Relaxed structures: GaAl3N2As2

In GaAl3N2As2, one Al atom in 12 (site 1 of 3) was replaced by Si, Zn or Sn. All runs used one cell of 32 atoms, in which the atoms and the lattice relaxed.

GaAl3N2As2 (Pm), relaxed in r2SCAN+D3(BJ):
{"group": "Pm", "cell": {"a": 5.73, "b": 3.549, "c": 6.138, "beta": 90.15}, "sites": [["Al", "1a", 0.548, 0, 0.2197], ["Al", "1b", 0.4538, 0.5, 0.6211], ["Al", "1b", 0.9552, 0.5, 0.3761], ["As", "1a", 0.125, 0, 0.1727], ["As", "1a", 0.6171, 0, 0.8293], ["Ga", "1a", 0.0339, 0, 0.7884], ["N", "1b", 0.1242, 0.5, 0.6404], ["N", "1b", 0.6228, 0.5, 0.3523]]}

Si substituting for Al (site 1 of 3) in GaAl3N2As2 (Pm), 1 in 12, relaxed in r2SCAN:
32
Lattice="-5.7298 0 6.1191 5.755 0 6.1422 -5.7424 7.1866 -0.0116" pbc="T T T"
As -2.2 3.576 1.083
Ga 0.218 0 1.331
N -5.029 5.399 2.206
Al -3.137 1.745 2.308
Al -3.142 5.393 2.298
Al -0.253 1.75 3.842
Al -5.996 5.437 3.83
N -2.143 5.426 3.939
N -2.185 1.617 4.001
N -7.927 5.57 3.989
Si -2.645 0 4.782
Al 3.158 0 4.761
Al -2.591 3.652 4.788
As -5.043 3.602 5.048
As 0.764 0 5.076
As 0.699 3.585 5.059
As -2.183 0 7.109
As 3.588 0 7.14
As -2.187 3.611 7.213
Ga 0.23 0 7.416
Ga -5.512 3.591 7.44
Ga 0.231 3.595 7.452
N -5.016 1.788 8.336
N 0.732 1.773 8.329
N -5.01 5.414 8.317
Al -3.129 1.794 8.429
Al -3.124 5.442 8.439
Al -0.225 1.794 9.944
Al -5.968 5.393 9.932
N -2.13 1.761 10.07
Al -2.578 3.534 10.919
As 0.769 0 11.217

Si substituting for Al (site 1 of 3) in GaAl3N2As2 (Pm), 1 in 12, relaxed in PBEsol:
32
Lattice="-5.7261 0 6.1049 5.7524 0 6.129 -5.7392 7.1853 -0.012" pbc="T T T"
As -2.197 3.578 1.075
Ga 0.223 0 1.337
N -5.033 5.396 2.193
Al -3.14 1.748 2.307
Al -3.146 5.391 2.3
Al -0.261 1.752 3.83
Al -6 5.434 3.818
N -2.144 5.421 3.935
N -2.189 1.625 4.002
N -7.928 5.56 3.99
Al 3.168 0 4.74
Si -2.637 0 4.772
Al -2.571 3.632 4.756
As -5.034 3.601 5.038
As 0.706 3.584 5.05
As 0.765 0 5.064
As -2.181 0 7.098
As 3.586 0 7.125
As -2.184 3.608 7.192
Ga 0.236 0 7.407
Ga -5.502 3.592 7.429
Ga 0.237 3.593 7.441
N -5.02 1.79 8.31
N 0.728 1.773 8.303
N -5.012 5.412 8.291
Al -3.133 1.795 8.417
Al -3.127 5.438 8.424
Al -0.23 1.796 9.92
Al -5.969 5.39 9.908
N -2.131 1.765 10.052
Al -2.558 3.553 10.873
As 0.768 0 11.195

Si substituting for Al (site 1 of 3) in GaAl3N2As2 (Pm), 1 in 12, relaxed in r2SCAN+D3(BJ):
32
Lattice="-5.7087 0 6.0919 5.7342 0 6.1154 -5.7214 7.1509 -0.0117" pbc="T T T"
As -2.19 3.56 1.072
Ga 0.218 0 1.326
N -5.012 5.371 2.193
Al -3.127 1.74 2.296
Al -3.131 5.365 2.289
Al -0.253 1.744 3.825
Al -5.974 5.407 3.814
N -2.137 5.395 3.924
N -2.179 1.618 3.987
N -7.9 5.532 3.975
Al 3.148 0 4.739
Si -2.635 0 4.763
Al -2.576 3.622 4.761
As -5.02 3.583 5.028
As 0.702 3.568 5.04
As 0.761 0 5.054
As -2.175 0 7.079
As 3.575 0 7.11
As -2.178 3.591 7.176
Ga 0.229 0 7.385
Ga -5.491 3.574 7.407
Ga 0.23 3.577 7.418
N -5 1.78 8.297
N 0.728 1.765 8.291
N -4.994 5.386 8.279
Al -3.118 1.786 8.393
Al -3.114 5.411 8.4
Al -0.226 1.787 9.902
Al -5.948 5.364 9.89
N -2.124 1.756 10.028
Al -2.563 3.529 10.865
As 0.766 0 11.169

Zn substituting for Al (site 1 of 3) in GaAl3N2As2 (Pm), 1 in 12, relaxed in r2SCAN:
32
Lattice="-5.7782 0 6.2378 5.7857 0 6.2448 -5.782 7.0121 -0.0035" pbc="T T T"
As -2.205 3.512 1.015
Ga 0.184 0 1.332
N -5.055 5.256 2.269
Al -3.161 1.774 2.394
Al -3.158 5.27 2.376
Al -0.28 1.769 3.884
Al -6.062 5.243 3.88
N -2.145 1.903 3.961
N -2.178 5.266 4.024
Zn -2.66 0 4.883
Al 3.185 0 4.876
Al -2.611 3.525 4.853
As 0.742 0 5.183
As -5.032 3.504 5.2
As 0.75 3.508 5.203
As -2.201 0 7.278
As 3.571 0 7.307
As -2.201 3.5 7.256
Ga 0.19 0 7.569
Ga -5.592 3.503 7.566
Ga 0.19 3.51 7.569
N -5.052 1.756 8.51
N 0.727 1.763 8.514
N -5.055 5.25 8.51
Al -3.154 1.742 8.617
Al -3.157 5.238 8.635
Al -0.263 1.751 10.129
Al -6.045 5.261 10.126
N -2.142 5.109 10.203
N -2.174 1.746 10.266
Al -2.607 3.487 11.094
As 0.712 0 11.441

Zn substituting for Al (site 1 of 3) in GaAl3N2As2 (Pm), 1 in 12, relaxed in PBEsol:
32
Lattice="-5.7802 0 6.2372 5.787 0 6.2435 -5.7836 6.9898 -0.0032" pbc="T T T"
As -2.206 3.498 1.013
Ga 0.19 0 1.341
N -5.061 5.241 2.269
Al -3.17 1.761 2.397
Al -3.164 5.257 2.377
Al -0.283 1.754 3.885
Al -6.067 5.235 3.881
N -2.151 1.877 3.967
N -2.179 5.247 4.022
Al -2.604 3.51 4.847
Zn -2.655 0 4.855
Al 3.201 0 4.865
As 0.758 0 5.194
As -5.033 3.494 5.207
As 0.751 3.496 5.211
As -2.207 0 7.251
As 3.576 0 7.295
As -2.202 3.492 7.253
Ga 0.187 0 7.576
Ga -5.591 3.49 7.577
Ga 0.193 3.5 7.58
N -5.057 1.749 8.509
N 0.72 1.755 8.51
N -5.063 5.235 8.507
Al -3.161 1.733 8.618
Al -3.167 5.228 8.638
Al -0.268 1.745 10.126
Al -6.052 5.245 10.123
N -2.148 5.113 10.207
N -2.176 1.742 10.262
Al -2.601 3.479 11.087
As 0.721 0 11.447

Zn substituting for Al (site 1 of 3) in GaAl3N2As2 (Pm), 1 in 12, relaxed in r2SCAN+D3(BJ):
32
Lattice="-5.7577 0 6.2137 5.7651 0 6.2206 -5.7614 6.9751 -0.0034" pbc="T T T"
As -2.197 3.493 1.01
Ga 0.185 0 1.327
N -5.038 5.229 2.259
Al -3.151 1.763 2.384
Al -3.147 5.243 2.366
Al -0.28 1.757 3.87
N -2.139 1.889 3.948
Al -6.041 5.218 3.867
N -2.171 5.238 4.009
Al -2.601 3.506 4.835
Zn -2.649 0 4.858
Al 3.177 0 4.858
As 0.744 0 5.167
As -5.013 3.485 5.182
As 0.748 3.49 5.186
As -2.193 0 7.243
As -2.193 3.482 7.227
As 3.56 0 7.276
Ga 0.188 0 7.539
Ga -5.572 3.483 7.537
Ga 0.189 3.492 7.541
N -5.035 1.746 8.476
N 0.722 1.753 8.48
N -5.039 5.222 8.476
Al -3.144 1.732 8.583
Al -3.147 5.212 8.602
Al -0.264 1.741 10.091
Al -6.025 5.234 10.087
N -2.167 1.737 10.226
N -2.135 5.086 10.165
Al -2.597 3.47 11.052
As 0.712 0 11.399

Sn substituting for Al (site 1 of 3) in GaAl3N2As2 (Pm), 1 in 12, relaxed in r2SCAN:
32
Lattice="-5.7747 0 6.2141 5.7433 0 6.1849 -5.759 7.2772 0.0146" pbc="T T T"
As -2.21 3.667 1.022
Ga 0.155 0 1.41
Al -3.134 1.898 2.332
N -5.048 5.447 2.253
Al -3.159 5.434 2.358
Al -0.254 1.905 3.87
N -2.132 2.131 3.92
Al -6.013 5.373 3.885
N -2.185 5.495 4.015
Sn -2.631 0 4.842
Al 3.149 0 4.822
Al -2.608 3.745 4.824
As 0.655 0 5.089
As 0.734 3.663 5.141
As -5.025 3.614 5.156
As -2.226 3.61 7.222
As 3.488 0 7.313
As -2.189 0 7.408
Ga 0.246 0 7.513
Ga -5.593 3.64 7.523
Ga 0.166 3.637 7.508
N 0.707 1.825 8.439
N -5.063 1.83 8.453
Al -3.15 5.379 8.532
N -5.052 5.452 8.454
Al -3.175 1.843 8.558
Al -0.28 1.838 10.057
N -2.148 5.147 10.12
Al -6.039 5.439 10.072
N -2.2 1.782 10.214
Al -2.624 3.533 11.024
As 0.508 0 11.393

Sn substituting for Al (site 1 of 3) in GaAl3N2As2 (Pm), 1 in 12, relaxed in PBEsol:
32
Lattice="-5.77 0 6.2023 5.7402 0 6.1747 -5.7551 7.2762 0.0138" pbc="T T T"
As -2.207 3.667 1.02
Ga 0.161 0 1.422
N -5.051 5.447 2.243
Al -3.138 1.895 2.326
Al -3.165 5.432 2.358
Al -0.257 1.899 3.864
N -2.138 2.104 3.922
Al -6.012 5.377 3.878
N -2.185 5.494 4.009
Sn -2.632 0 4.833
Al 3.161 0 4.8
Al -2.594 3.741 4.807
As 0.665 0 5.081
As -5.02 3.612 5.149
As 0.735 3.664 5.135
As -2.222 3.609 7.209
As 3.486 0 7.288
As -2.178 0 7.399
Ga 0.264 0 7.506
Ga -5.579 3.639 7.521
Ga 0.176 3.637 7.507
N -5.066 1.829 8.431
N 0.703 1.824 8.415
N -5.052 5.452 8.429
Al -3.18 1.844 8.547
Al -3.152 5.381 8.515
Al -0.284 1.839 10.031
Al -6.039 5.437 10.045
N -2.153 5.172 10.111
N -2.2 1.782 10.197
Al -2.609 3.536 10.996
As 0.501 0 11.378

Sn substituting for Al (site 1 of 3) in GaAl3N2As2 (Pm), 1 in 12, relaxed in r2SCAN+D3(BJ):
32
Lattice="-5.7534 0 6.187 5.7214 0 6.1574 -5.7374 7.244 0.0148" pbc="T T T"
As -2.201 3.65 1.018
Ga 0.155 0 1.404
N -5.031 5.423 2.241
Al -3.124 1.888 2.32
Al -3.149 5.409 2.347
Al -0.254 1.894 3.855
N -2.127 2.115 3.907
Al -5.991 5.35 3.87
N -2.178 5.471 3.998
Sn -2.619 0 4.817
Al 3.139 0 4.801
Al -2.598 3.728 4.804
As 0.656 0 5.069
As -5.006 3.598 5.136
As 0.732 3.646 5.121
As -2.217 3.594 7.19
As 3.475 0 7.276
As -2.18 0 7.372
Ga 0.246 0 7.481
Ga -5.57 3.624 7.492
Ga 0.167 3.62 7.477
N -5.047 1.821 8.414
N 0.702 1.816 8.4
N -5.036 5.428 8.415
Al -3.165 1.835 8.519
Al -3.14 5.356 8.493
Al -0.281 1.829 10.014
Al -6.018 5.415 10.029
N -2.143 5.129 10.079
N -2.194 1.773 10.171
Al -2.614 3.516 10.976
As 0.509 0 11.344
